Relaxed structures: GeS2

In GeS2, one Ge atom in 10 was replaced by Be, C or Re. All runs used one cell of 30 atoms, in which the atoms and the lattice relaxed.

Be substituting for Ge in GeS2 (I-42d), 1 in 10, spin-polarized, relaxed in r2SCAN (VASP):
{"group": "I-4", "cell": {"a": 12.369, "c": 9.312}, "sites": [["Be", "2b", 0, 0, 0.5], ["Ge", "2d", 0, 0.5, 0.75], ["Ge", "8g", 0.096, 0.8033, 0.2499], ["Ge", "8g", 0.1034, 0.303, 0.9955], ["S", "8g", 0.0387, 0.1224, 0.6437], ["S", "8g", 0.0431, 0.6467, 0.8747], ["S", "8g", 0.0512, 0.6613, 0.3857], ["S", "8g", 0.0519, 0.1598, 0.1209], ["S", "8g", 0.2452, 0.2457, 0.8684]]}

Be substituting for Ge in GeS2 (I-42d), 1 in 10, spin-polarized, relaxed in PBEsol (GPAW):
{"group": "I-4", "cell": {"a": 12.03, "c": 9.339}, "sites": [["Be", "2c", 0, 0.5, 0.25], ["Ge", "2b", 0, 0, 0.5], ["Ge", "8g", 0.0979, 0.3072, 0.0042], ["Ge", "8g", 0.1015, 0.8014, 0.7475], ["S", "8g", 0.0348, 0.6341, 0.3839], ["S", "8g", 0.0463, 0.159, 0.1351], ["S", "8g", 0.0509, 0.149, 0.6267], ["S", "8g", 0.055, 0.6516, 0.8756], ["S", "8g", 0.2474, 0.2504, 0.88]]}

C substituting for Ge in GeS2 (I-42d), 1 in 10, relaxed in r2SCAN (VASP):
{"group": "I-4", "cell": {"a": 12.585, "c": 8.855}, "sites": [["C", "2c", 0, 0.5, 0.25], ["Ge", "2b", 0, 0, 0.5], ["Ge", "8g", 0.0903, 0.3068, 0.014], ["Ge", "8g", 0.0996, 0.7983, 0.746], ["S", "8g", 0.0422, 0.6198, 0.3542], ["S", "8g", 0.0447, 0.1474, 0.6242], ["S", "8g", 0.0529, 0.6556, 0.8779], ["S", "8g", 0.056, 0.1555, 0.1353], ["S", "8g", 0.2345, 0.741, 0.6052]]}

C substituting for Ge in GeS2 (I-42d), 1 in 10, relaxed in PBEsol (GPAW):
{"group": "I-4", "cell": {"a": 12.422, "c": 8.838}, "sites": [["C", "2c", 0, 0.5, 0.25], ["Ge", "2b", 0, 0, 0.5], ["Ge", "8g", 0.0899, 0.3067, 0.0144], ["Ge", "8g", 0.0996, 0.798, 0.7458], ["S", "8g", 0.0401, 0.6223, 0.3528], ["S", "8g", 0.0486, 0.1496, 0.6237], ["S", "8g", 0.0523, 0.1529, 0.1353], ["S", "8g", 0.0553, 0.6515, 0.878], ["S", "8g", 0.2383, 0.7427, 0.6046]]}

Re substituting for Ge in GeS2 (I-42d), 1 in 10, spin-polarized, relaxed in r2SCAN (VASP):
{"group": "I-4", "cell": {"a": 12.625, "c": 9.176}, "sites": [["Ge", "2d", 0, 0.5, 0.75], ["Ge", "8g", 0.1008, 0.3013, 0.0005], ["Ge", "8g", 0.103, 0.7962, 0.2446], ["Re", "2b", 0, 0, 0.5], ["S", "8g", 0.0404, 0.6461, 0.8738], ["S", "8g", 0.0438, 0.1601, 0.1223], ["S", "8g", 0.0557, 0.1398, 0.6258], ["S", "8g", 0.0578, 0.6528, 0.3723], ["S", "8g", 0.2452, 0.2488, 0.8808]]}

Re substituting for Ge in GeS2 (I-42d), 1 in 10, spin-polarized, relaxed in PBEsol (GPAW):
{"group": "I-4", "cell": {"a": 12.347, "c": 9.262}, "sites": [["Ge", "2b", 0, 0, 0.5], ["Ge", "8g", 0.1011, 0.8016, 0.7505], ["Ge", "8g", 0.1034, 0.2958, 0.9941], ["Re", "2c", 0, 0.5, 0.25], ["S", "8g", 0.045, 0.149, 0.6234], ["S", "8g", 0.0462, 0.6554, 0.8721], ["S", "8g", 0.0525, 0.1504, 0.1222], ["S", "8g", 0.0529, 0.6429, 0.3739], ["S", "8g", 0.2481, 0.2507, 0.3687]]}
